Ba2Au5Sb2As (P-4m2)

Ba2Au5Sb2As was modelled from Ba2Au5As3 (P-4m2) by replacing 66.7% of the As by Sb in an ordered pattern.

We optimised the atoms and lattice with plane-wave r2SCAN in VASP, keeping the symmetry. For comparison we relaxed it with PBEsol (GPAW) and the machine-learned potential PET-OMat-S.

Computing times, on virtual CPUs of a shared Intel Xeon server
Method | k-points | One run
r2SCAN (VASP) | 7×7×4 | not given
PBEsol (GPAW) | 7×7×4 | 4.6 min on 2 CPUs
MS0 (VASP) | 7×7×4 | not given
HSE06 (VASP) | 6×6×4 | not given
PET-OMat-S | n/a | under 1 s on 1 CPU
One run is the wall time to compute the 10-atom cell from scratch, at fixed geometry with those k-points, plus any analysis of its bands, orbitals and charges, which differs between methods. HSE06 (VASP) takes its exact exchange from every second k-point along each axis.

In a related crystal, the density of states within 0.4 eV of E_F still moved on a denser k-mesh. The density of states is a broadened average over interpolated bands, and can be 20% or more from the value at the Fermi level itself.

Property | r2SCAN | PBEsol | PET-OMat-S
Formation energy (eV/atom) | −0.564 | −0.479 | −0.495
Volume per atom (Å³) | 26.19 | 25.51 | 26.96
Bulk modulus (GPa) | n/a | n/a | 57
Density of states within 0.4 eV of E_F (states/eV per atom) | 0.28 | 0.32 | n/a

It has no band gap in r2SCAN. It has none in HSE06 either.

At 0 K, PET-OMat-S finds no imaginary vibration in a supercell of 40 atoms.

The crystal is tetragonal (P-4m2). Its primitive cell in extended XYZ format, in Å:
10
Lattice="5.1558 0 0 0 5.1558 0 0 0 9.8506" pbc="T T T"
As 0 0 4.925
Sb 0 2.578 6.013
Sb 2.578 0 3.837
Ba 0 2.578 2.336
Ba 2.578 0 7.515
Au 0 0 0
Au 2.578 2.578 0
Au 2.578 2.578 4.925
Au 0 2.578 8.707
Au 2.578 0 1.144